Ti2IrRuSi4 (Pm)

Ti2IrRuSi4 was built from Ti2IrPdSi4 (Pm; itself made from TiSi by substitution) by replacing Pd by Ru.

Structure relaxed by PBEsol in a DFT program. Relaxed separately: the machine-learned potential PET-OMat-S.

Computing times, on virtual CPUs of a shared Intel Xeon (Granite Rapids) server
Method | k-points | One run
PBEsol | 9×11×6 | 4.7 min on 1 CPU
r2SCAN+rVV10 | 9×11×6 | 3.9 min on 1 CPU
PET-OMat-S | n/a | under 1 s on 1 CPU
One run is the wall time to compute the 8-atom cell from scratch, at fixed geometry with those k-points, plus any analysis of its bands, orbitals and charges, which differs between methods.

The density of states is a broadened average over interpolated bands, and can be 20% or more from the value at the Fermi level itself.

The crystal is monoclinic (Pm). Its primitive cell in POSCAR format:
Ti2IrRuSi4
1.0
4.6941 0 -0.0942
0 3.8635 0
-0.1251 0 6.0843
Si Ti Ru Ir
4 2 1 1
Direct
0.8412 0.5 0.5476
0.1329 0 0.4557
0.3634 0 0.9565
0.662 0.5 0.0477
0.3606 0.5 0.6824
0.1471 0.5 0.1773
0.8806 0 0.7967
0.6122 0 0.3361

Formation energy (eV/atom): PBEsol gives −0.598, PET-OMat-S gives −0.509
Volume per atom (Å³): PBEsol gives 13.79, PET-OMat-S gives 14.19
Bulk modulus (GPa): PET-OMat-S gives 171
Density of states at E_F (states/eV per atom): PBEsol gives 0.61

It has no band gap in PBEsol.

At 0 K, PET-OMat-S finds no imaginary vibration in a supercell of 64 atoms.